Crystal record: CaZnV2O7 (C2)

CaZnV2O7 was modelled from Ca2V2O7 (C2/m) by replacing 50% of the Ca by Cd in an ordered pattern, then replacing Cd by Zn.

We optimised the atoms and lattice with plane-wave HSE06 in our DFT code, keeping the symmetry. For comparison we relaxed it with r2SCAN (our DFT code), the machine-learned potential PET-OMAD-S and r2SCAN+D3(BJ)-ATM (our DFT code).

Computing times, on virtual CPUs of a shared AMD EPYC server
Method | k-points | One run
HSE06 (our DFT code) | 3×3×3 | 82 s on 1 CPU
r2SCAN (our DFT code) | 5×5×6 | 83 s on 1 CPU
r2SCAN+D3(BJ)-ATM (our DFT code) | 5×5×6 | 51 s on 1 CPU
r2SCANh (our DFT code) | 3×3×3 | 1.7 min on 1 CPU
HSE06+BSE (VASP) | 4×4×5 | not given
PET-OMAD-S | n/a | under 1 s on 1 CPU
One run is the wall time to compute the 11-atom cell from scratch, at fixed geometry with those k-points, plus any analysis of its bands, orbitals and charges, which differs between methods. Semilocal runs correct the energies, forces and stresses of HSE06 (our DFT code) and r2SCANh (our DFT code) for a coarse k-mesh, and a single run's time leaves them out. The time of a method with +BSE in its name includes its semilocal bands and screening, but not the run whose gap it borrows.

The HSE06 k-mesh is coarse, which can put its gap about 0.05 eV off.

Monoclinic, C2 (No. 5), with a = 6.977 Å, b = 8.805 Å, c = 4.858 Å, β = 101.7°
O 2b (0, 0.943, 1/2), 4c (0.114, 0.507, 0.285), 4c (0.202, 0.160, 0.232), 4c (0.270, 0.852, 0.203)
Zn 2a (0, 0.319, 0)
Ca 2a (0, 0.708, 0)
V 4c (0.276, 0.496, 0.590)

Ca has 6 O at 2.29 to 2.59 Å; V has 4 O at 1.67 to 1.77 Å; Zn has 6 O at 2.07 to 2.20 Å.

Property | HSE06 | r2SCAN | PET-OMAD-S | r2SCAN+D3(BJ)-ATM
Band gap (eV) | 4.52 | 3.12 | n/a | 3.11
Formation energy (eV/atom) | −2.484 | −2.608 | n/a | −2.615
Volume per atom (Å³) | 13.28 | 13.13 | 13.08 | 13.01
Bulk modulus (GPa) | 91 | 92 | 88 | n/a
Harmonic-mean electron mass (m_e) | n/a | 2.215 | n/a | 2.234
Harmonic-mean hole mass (m_e) | n/a | 2.40 | n/a | 2.39
Shear modulus (GPa) | 28 | 27 | 26 | n/a
Debye temperature from elasticity (K) | 390 | 385 | 381 | n/a

In HSE06 the gap is indirect. TASK in the program GPAW has no result, as it didn't converge within the allowed steps. Excitons were added by the Bethe-Salpeter equation (HSE06+BSE, in VASP), on PBEsol bands moved rigidly to the gap of HSE06. In tests, such excitons' binding energies lay up to 35% above those of published calculations. The ions are held still. In a polar crystal their screening weakens the real binding, at times severalfold if it is well under 1 eV. The equation's k-mesh and limited bands can put its refractive index 5% off, or 10% near the absorption edge. HSE06's gap is often 1 to 3 eV too narrow in a wide-gap crystal, and about 1 eV in a thin film, which puts the excitons too low by as much, and an index up to 15% too high. In HSE06+BSE, the lowest direct exciton's binding energy is 1.42 eV, the lowest bright exciton's energy is 3.60 eV and the mean refractive index at 589 nm is 2.12. The binding energy counts from the smallest direct gap, and that exciton is dark or weak.

At 0 K, PBEsol in our DFT code finds no imaginary vibration at the zone centre.